Relaxed structures: Cs2GeCl5Br

In Cs2GeCl5Br, every Ge atom was replaced by Si, Sn or Pb. Each began in the structure of Cs2GeCl5Br, and the atoms and the lattice relaxed within its symmetry.

Cs2GeCl5Br (I4mm), relaxed in PBEsol+D3 (GPAW):
{"group": "I4mm", "cell": {"a": 7.313, "c": 10.005}, "sites": [["Br", "2a", 0, 0, 0.5021], ["Cl", "2a", 0, 0, 0.9814], ["Cl", "8c", 0.2244, 0.2244, 0.7506], ["Cs", "4b", 0, 0.5, 0.0005], ["Ge", "2a", 0, 0, 0.751]]}

Cs2GeCl5Br (I4mm), relaxed in SCAN (VASP):
{"group": "I4mm", "cell": {"a": 7.371, "c": 10.202}, "sites": [["Br", "2a", 0, 0, 0.5068], ["Cl", "2a", 0, 0, 0.977], ["Cl", "8c", 0.2228, 0.2228, 0.7507], ["Cs", "4b", 0, 0.5, 0.0001], ["Ge", "2a", 0, 0, 0.7512]]}

Cs2SiCl5Br (I4mm), relaxed in PBEsol (our DFT code):
{"group": "I4mm", "cell": {"a": 7.284, "c": 10.125}, "sites": [["Br", "2a", 0, 0, 0.5124], ["Cl", "2a", 0, 0, 0.9711], ["Cl", "8c", 0.2158, 0.2158, 0.7506], ["Cs", "4b", 0, 0.5, 0.4999], ["Si", "2a", 0, 0, 0.7524]]}

Cs2SiCl5Br (I4mm), relaxed in PBEsol+D3 (GPAW):
{"group": "I4mm", "cell": {"a": 7.267, "c": 9.971}, "sites": [["Br", "2a", 0, 0, 0.5077], ["Cl", "2a", 0, 0, 0.9748], ["Cl", "8c", 0.217, 0.217, 0.7504], ["Cs", "4b", 0, 0.5, 0.0008], ["Si", "2a", 0, 0, 0.7522]]}

Cs2SiCl5Br (I4mm), relaxed in SCAN (VASP):
{"group": "I4mm", "cell": {"a": 7.334, "c": 10.186}, "sites": [["Br", "2a", 0, 0, 0.5128], ["Cl", "2a", 0, 0, 0.97], ["Cl", "8c", 0.2144, 0.2144, 0.7505], ["Cs", "4b", 0, 0.5, 0.0003], ["Si", "2a", 0, 0, 0.7527]]}

Cs2SnCl5Br (I4mm), relaxed in PBEsol+D3 (GPAW):
{"group": "I4mm", "cell": {"a": 7.386, "c": 10.201}, "sites": [["Br", "2a", 0, 0, 0.495], ["Cl", "2a", 0, 0, 0.9897], ["Cl", "8c", 0.2351, 0.2351, 0.7503], ["Cs", "4b", 0, 0.5, 0.001], ["Sn", "2a", 0, 0, 0.7502]]}

Cs2SnCl5Br (I4mm), relaxed in SCAN (VASP):
{"group": "I4mm", "cell": {"a": 7.49, "c": 10.323}, "sites": [["Br", "2a", 0, 0, 0.4982], ["Cl", "2a", 0, 0, 0.9873], ["Cl", "8c", 0.2316, 0.2316, 0.7504], ["Cs", "4b", 0, 0.5, 0.0001], ["Sn", "2a", 0, 0, 0.7505]]}

Cs2PbCl5Br (I4mm), relaxed in PBEsol (our DFT code):
{"group": "I4mm", "cell": {"a": 7.493, "c": 10.358}, "sites": [["Br", "2a", 0, 0, 0.4909], ["Cl", "2a", 0, 0, 0.9942], ["Cl", "8c", 0.2408, 0.2408, 0.7506], ["Cs", "4b", 0, 0.5, 0.0003], ["Pb", "2a", 0, 0, 0.7497]]}

Cs2PbCl5Br (I4mm), relaxed in PBEsol+D3 (GPAW):
{"group": "I4mm", "cell": {"a": 7.442, "c": 10.241}, "sites": [["Br", "2a", 0, 0, 0.4885], ["Cl", "2a", 0, 0, 0.9966], ["Cl", "8c", 0.2421, 0.2421, 0.7504], ["Cs", "4b", 0, 0.5, 0.0007], ["Pb", "2a", 0, 0, 0.7498]]}

Cs2PbCl5Br (I4mm), relaxed in SCAN (VASP):
{"group": "I4mm", "cell": {"a": 7.544, "c": 10.435}, "sites": [["Br", "2a", 0, 0, 0.4926], ["Cl", "2a", 0, 0, 0.993], ["Cl", "8c", 0.24, 0.24, 0.7505], ["Cs", "4b", 0, 0.5, 0.0004], ["Pb", "2a", 0, 0, 0.7496]]}

Cs2SiCl5Br (I4mm), held on the lattice of Cs2GeCl5Br, relaxed in r2SCAN (our DFT code):
{"group": "I4mm", "cell": {"a": 7.434, "c": 10.281}, "sites": [["Br", "2a", 0, 0, 0.5144], ["Cl", "2a", 0, 0, 0.9687], ["Cl", "8c", 0.2122, 0.2122, 0.7506], ["Cs", "4b", 0, 0.5, 0.4998], ["Si", "2a", 0, 0, 0.7528]]}

Cs2SiCl5Br (I4mm), held on the lattice of Cs2GeCl5Br, relaxed in PBEsol (our DFT code):
{"group": "I4mm", "cell": {"a": 7.337, "c": 10.152}, "sites": [["Br", "2a", 0, 0, 0.513], ["Cl", "2a", 0, 0, 0.9706], ["Cl", "8c", 0.2143, 0.2143, 0.7506], ["Cs", "4b", 0, 0.5, 0.4998], ["Si", "2a", 0, 0, 0.7525]]}

Cs2SiCl5Br (I4mm), held on the lattice of Cs2GeCl5Br, relaxed in PBEsol+D3 (GPAW):
{"group": "I4mm", "cell": {"a": 7.313, "c": 10.006}, "sites": [["Br", "2a", 0, 0, 0.5085], ["Cl", "2a", 0, 0, 0.9742], ["Cl", "8c", 0.2157, 0.2157, 0.7506], ["Cs", "4b", 0, 0.5, 0.0003], ["Si", "2a", 0, 0, 0.7523]]}

Cs2SiCl5Br (I4mm), held on the lattice of Cs2GeCl5Br, relaxed in SCAN (VASP):
{"group": "I4mm", "cell": {"a": 7.365, "c": 10.206}, "sites": [["Br", "2a", 0, 0, 0.5133], ["Cl", "2a", 0, 0, 0.9694], ["Cl", "8c", 0.2138, 0.2138, 0.7505], ["Cs", "4b", 0, 0.5, 0.0002], ["Si", "2a", 0, 0, 0.7527]]}
